Computed properties of Sr2HfZrO6 (P21/c)

The starting structure is that of SrZrO3 (Pnma), with half of the Zr replaced by Hf in one ordered arrangement.

How was it computed?
We optimised the atoms and lattice with plane-wave PBE in GPAW, keeping the symmetry. We then ran the hybrid HSE06@PBE (GPAW) on the result. For comparison we relaxed it with the machine-learned potential MACE-MPA-0.

Computing times, on virtual CPUs of a shared server
Method | k-points | One run
PBE (GPAW) | 3×4×4 | 6.5 min on 8 CPUs
r2SCAN+rVV10 (VASP) | 3×4×4 | not given
HSE06@PBE (GPAW) | 2×2×2 | 5.5 min on 6 CPUs
MACE-MPA-0 | n/a | under 1 s on 1 CPU
One run is the wall time to compute the 20-atom cell from scratch, at fixed geometry with those k-points, plus any analysis of its bands, orbitals and charges, which differs between methods.

Where are the atoms?
The crystal is monoclinic (P21/c). Its primitive cell in extended XYZ format, in Å:
20
Lattice="8.2428 0 0.0002 0 5.8164 0 0.0002 0 5.8599" pbc="T T T"
O 3.812 1.25 1.67
O 4.431 4.158 1.26
O 0.31 1.643 4.584
O 7.933 4.551 4.206
O 4.431 4.567 4.19
O 3.812 1.658 4.6
O 7.933 4.173 1.276
O 0.31 1.265 1.654
O 2.058 5.401 5.76
O 6.185 2.493 3.03
O 2.058 3.324 2.83
O 6.185 0.415 0.1
Sr 2.058 0.036 3.096
Sr 6.185 2.944 5.694
Sr 2.058 2.872 0.166
Sr 6.185 5.781 2.764
Zr 4.122 2.908 2.93
Zr 4.121 0 0
Hf 0 0 0
Hf 0 2.908 2.93

What does the calculation predict?
Band gap (eV): PBE gives 3.85, HSE06@PBE gives 5.75
Formation energy (eV/atom): PBE gives −3.317, MACE-MPA-0 gives −3.481
Volume per atom (Å³): PBE gives 14.05, MACE-MPA-0 gives 14.13
Bulk modulus (GPa): MACE-MPA-0 gives 152
Harmonic-mean electron mass (m_e): PBE gives 0.688

In PBE the gap is nearly direct; the valence edge is mainly O p; the conduction edge is mainly Zr d.

What is known of its stability?
At 0 K, MACE-MPA-0 finds no imaginary vibration in a supercell of 80 atoms.